Relaxed structures: TiCo6Al5

One point defect at a time was put into TiCo6Al5: Al vacancy (site 3 of 3); Al-on-Co antisite (next to 7 Al and 1 Ti). The perfect cell has 36 atoms. Its lattice was held, and the atoms relaxed.

A neutral Al vacancy (site 3 of 3) in TiCo6Al5 (Cmmm), 36-atom cell, relaxed in r2SCAN:
35
Lattice="4.0176 0 -5.7058 -6.0264 -6.0284 0 -6.0264 6.0284 0" pbc="T T T"
Al -0.002 -4.007 -5.703
Al -6.017 -2.025 -5.682
Ti -0.01 0.007 -5.705
Co -2.012 -4.018 -4.26
Co -4.019 -2.014 -4.266
Co -0.004 -2.011 -4.263
Co -6.026 -0.001 -4.277
Co -2.014 0.002 -4.26
Co 2.013 0.006 -4.271
Co -4.014 2.005 -4.269
Co 0 2.022 -4.27
Co -2.006 4.015 -4.283
Al -8.006 -0.031 -2.856
Al -4.047 -0.031 -2.85
Al 0 0.014 -2.853
Al -6.026 1.99 -2.853
Al -1.983 2.029 -2.856
Al -4.004 4.026 -2.856
Al -4.043 -4 -2.85
Al -2.022 -2.003 -2.849
Co -6.026 -4.007 -1.435
Co -8.034 -2.014 -1.44
Co -4.021 -2.013 -1.423
Co -10.039 0.002 -1.446
Co -6.026 -0.001 -1.429
Co -2.013 0.006 -1.435
Co -8.038 2.005 -1.437
Co -4.014 2.011 -1.446
Co -6.023 4.017 -1.443
Al -8.035 -3.993 0
Al -6.035 -2.025 -0.024
Ti -12.042 0.007 -0.001
Ti -8.035 -0.022 0
Al -6.024 2.021 -0.003
Al -8.035 4.004 0

A neutral Al vacancy (site 3 of 3) in TiCo6Al5 (Cmmm), 36-atom cell, relaxed in PBEsol:
35
Lattice="4.0136 0 -5.6998 -6.0205 -6.0172 0 -6.0205 6.0172 0" pbc="T T T"
Al -0.002 -4.008 -5.694
Al -6.01 -2.015 -5.68
Ti -0.01 0.009 -5.697
Co -2.011 -4.01 -4.255
Co -4.022 -2.01 -4.259
Co -0.004 -2.008 -4.258
Co -6.02 -0.01 -4.268
Co -2.012 0.002 -4.253
Co 2.011 0.007 -4.266
Co -4.009 2.001 -4.265
Co -0.001 2.027 -4.263
Co -1.996 4.008 -4.278
Al -7.998 -0.032 -2.854
Al -1.981 2.025 -2.853
Al -4 4.019 -2.855
Al -4.039 -3.992 -2.846
Al -2.02 -1.998 -2.845
Al -4.043 -0.032 -2.846
Al 0 0.015 -2.85
Al -6.02 1.986 -2.85
Co -6.02 -3.99 -1.437
Co -8.019 -2.01 -1.441
Co -4.024 -2.009 -1.422
Co -10.029 0.002 -1.446
Co -6.021 -0.01 -1.432
Co -2.011 0.007 -1.434
Co -8.032 2.001 -1.435
Co -4.01 2.007 -1.445
Co -6.016 4.009 -1.441
Ti -6.01 -6.008 -0.003
Al -8.027 -3.992 0
Al -6.031 -2.015 -0.02
Ti -8.027 -0.022 0
Al -6.019 2.009 -0.006
Al -8.027 4.002 0

A neutral Al-on-Co antisite (next to 7 Al and 1 Ti) in TiCo6Al5 (Cmmm), 36-atom cell, spin-polarized, relaxed in r2SCAN:
36
Lattice="4.0176 0 -5.7058 -6.0264 -6.0284 0 -6.0264 6.0284 0" pbc="T T T"
Al -2.017 -2.032 -5.702
Ti -4.016 -0.001 -5.698
Al -4.009 3.999 -5.697
Ti -2.011 6.026 -5.704
Co -2.006 -4.021 -4.276
Co -4.058 -2.048 -4.274
Co -0.001 -2.029 -4.278
Co -6.029 0.01 -4.276
Co -1.984 0.021 -4.269
Co 1.986 0.027 -4.284
Co -4.021 2.011 -4.268
Co -1.968 3.985 -4.261
Al 0.003 2.041 -4.243
Al -2.007 -2.006 -2.863
Al -8.034 -0.001 -2.857
Al -4.021 0.003 -2.86
Al -6.024 2.002 -2.856
Al -4.019 4.025 -2.861
Al -3.915 -4.026 -2.801
Al -6.026 -1.899 -2.784
Al 0.001 -0.094 -2.816
Al -2.116 1.999 -2.784
Co -6.008 -4.018 -1.513
Co -10.041 0.02 -1.454
Co -8.037 -2.002 -1.437
Co -4.01 -2.014 -1.445
Co -6.031 0.022 -1.411
Co -2.007 -0.017 -1.442
Co -8.025 2.009 -1.429
Co -4.045 2.005 -1.375
Co -6.033 3.998 -1.419
Al -7.962 -4.009 -0.065
Al -10.045 -1.937 -0.072
Al -4.019 -4.004 -0.003
Ti -4.018 -0.067 -0.04
Al -6.095 2.024 -0.035

A neutral Al-on-Co antisite (next to 7 Al and 1 Ti) in TiCo6Al5 (Cmmm), 36-atom cell, spin-polarized, relaxed in PBEsol:
36
Lattice="4.0136 0 -5.6998 -6.0205 -6.0172 0 -6.0205 6.0172 0" pbc="T T T"
Al -2.018 -2.024 -5.69
Ti -4.01 -0.004 -5.693
Al -4.002 4.001 -5.688
Ti -2.011 6.016 -5.695
Co -2 -4.017 -4.264
Co -4.051 -2.037 -4.266
Co -0.001 -2.026 -4.273
Co -6.022 0.009 -4.27
Co -1.984 0.018 -4.271
Co 1.984 0.025 -4.279
Co -4.022 2.004 -4.273
Co -1.969 3.984 -4.261
Al 0.004 2.036 -4.243
Al -2.011 -1.998 -2.863
Al -8.032 -0.007 -2.857
Al -4.01 -0.003 -2.862
Al -6.017 1.998 -2.854
Al -4.009 4.019 -2.864
Al -3.927 -4.014 -2.801
Al -6.02 -1.914 -2.787
Al 0 -0.078 -2.817
Al -2.098 1.997 -2.791
Co -6.002 -4.01 -1.485
Co -8.029 -1.999 -1.433
Co -4.006 -2.006 -1.431
Co -10.031 0.019 -1.446
Co -6.027 0.017 -1.419
Co -2.004 -0.017 -1.437
Co -8.019 2.007 -1.426
Co -4.039 2 -1.393
Co -6.026 3.991 -1.427
Al -7.96 -4.005 -0.055
Al -10.036 -1.938 -0.065
Al -4.019 -4.002 -0.003
Ti -4.015 -0.056 -0.037
Al -6.08 2.015 -0.031
